Computed properties of AgCuSeO4 (I-4)

This crystal was derived from AgCuSO4 (I-4) by replacing S by Se.

Method
The geometry is from r2SCAN (VASP, 520 eV cutoff) under symmetry constraints. Values from PBEsol (VASP), the machine-learned potential MACE-MPA-0 and rVV10 (our DFT code) follow a separate relaxation.

Computing times, on virtual CPUs of a shared AMD EPYC server
Method | k-points | One run
r2SCAN (VASP) | 9×9×9 | not given
PBEsol (VASP) | 9×9×9 | not given
rVV10 (our DFT code) | 9×9×9 | 30 s on 1 CPU
mBEEF (VASP) | 9×9×9 | not given
SCAN (GPAW) | 9×9×9 | not given
MACE-MPA-0 | n/a | under 1 s on 1 CPU
One run is the wall time to compute the 7-atom cell from scratch, at fixed geometry with those k-points, plus any analysis of its bands, orbitals and charges, which differs between methods.

Optical values are for the mean permittivity over polarisations, from direct transitions, broadened by 0.1 eV or more, and lack excitons, local fields and phonons. They have a k-mesh of their own (16×16×16), which can leave them a few per cent off. In tests on transparent crystals, the index at 589 nm was typically 11% too high in PBEsol and 6% too high in r2SCAN. In tests on known crystals, the index and extinction at 193 nm were typically 0.1 off, and at times 0.6. The density of states is a broadened average over interpolated bands, and can be 20% or more from the value at the Fermi level itself.

Properties
Property | r2SCAN | PBEsol | MACE-MPA-0 | rVV10
Formation energy (eV/atom) | −0.534 | −0.468 | −0.611 | −0.501
Volume per atom (Å³) | 14.18 | 13.99 | 15.68 | 14.62
Reflectance at 589 nm (%) | 15.0 | 12.4 | n/a | n/a
Refractive index at 589 nm | 2.02 | 1.97 | n/a | n/a
Extinction coefficient at 193 nm | 0.87 | 0.94 | n/a | n/a
Density of states at E_F (states/eV per atom) | 0.33 | 0.28 | n/a | 0.34

It has no band gap in r2SCAN, and the states at the Fermi level are mainly Cu d.

Stability
At 0 K, rVV10 finds almost no stiffness against one strain.

Structure
The crystal is tetragonal (I-4). Its primitive cell in JSON:
{"lattice_angstrom": [[-2.9364, 2.9364, 2.8774], [2.9364, -2.9364, 2.8774], [2.9364, 2.9364, -2.8774]], "species": ["O", "O", "O", "O", "Se", "Cu", "Ag"], "fractional": [[0.8954, 0.4463, 0.1691], [0.2737, 0.1046, 0.5509], [0.2772, 0.7263, 0.8309], [0.5537, 0.7228, 0.4491], [0.25, 0.75, 0.5], [0.5, 0.5, 0.0], [0.0, 0.0, 0.0]]}